Computed properties of In2Ga6Se5S3 (P3m1)

The starting structure is that of GaSe (P6_3mc), with 1/4 of the Ga replaced by In and 3/8 of the Se replaced by S in one ordered arrangement.

Method
VASP relaxed the cell in PBE+D3(BJ), with PBE PAW potentials (S, Ga_d, Se, In_d), a 450 eV cutoff, Gaussian smearing of 0.02 eV. That geometry also served for the hybrid HSE06@PBE (GPAW). A copy was also relaxed with the machine-learned potential SevenNet-0+D3(BJ).

Computing times, on virtual CPUs of a shared server
Method | k-points | One run
PBE+D3(BJ) (VASP) | 8×8×1 | not given
r2SCAN+D3(BJ) (GPAW) | 8×8×1 | 12 min on 4 CPUs
HSE06@PBE (GPAW) | 4×4×1 | 1.9 min on 4 CPUs
SevenNet-0+D3(BJ) | n/a | under 1 s on 1 CPU
One run is the wall time to compute the 16-atom cell from scratch, at fixed geometry with those k-points, plus any analysis of its bands, orbitals and charges, which differs between methods.

The formation energy's elemental references include the S8 molecule.

Properties
Band gap (eV): PBE+D3(BJ) gives 0.77, HSE06@PBE gives 1.48
Formation energy (eV/atom): PBE+D3(BJ) gives −0.567, SevenNet-0+D3(BJ) gives −0.587
Volume per atom (Å³): PBE+D3(BJ) gives 24.49, SevenNet-0+D3(BJ) gives 24.84
Bulk modulus (GPa): SevenNet-0+D3(BJ) gives 31

In PBE+D3(BJ) the gap is direct; the valence edge is mainly Se p and S p.

Stability
At 0 K, SevenNet-0+D3(BJ) finds no imaginary vibration in a supercell of 64 atoms.

Structure
The crystal is trigonal, P3m1 (No. 156), with a = 3.767 Å, c = 31.883 Å. Its sites are S 1a (0, 0, 0.9216), 1b (1/3, 2/3, 0.8276), 1c (2/3, 1/3, 0.4261); Ga 1c (2/3, 1/3, 0.2150), 1b (1/3, 2/3, 0.5346), 1b (1/3, 2/3, 0.0430), 1c (2/3, 1/3, 0.2916), 1a (0, 0, 0.7960), 1b (1/3, 2/3, 0.4578); Se 1b (1/3, 2/3, 0.6688), 1a (0, 0, 0.0802), 1b (1/3, 2/3, 0.3286), 1b (1/3, 2/3, 0.1779), 1c (2/3, 1/3, 0.5715); In 1a (0, 0, 0.7138), 1b (1/3, 2/3, 0.9608).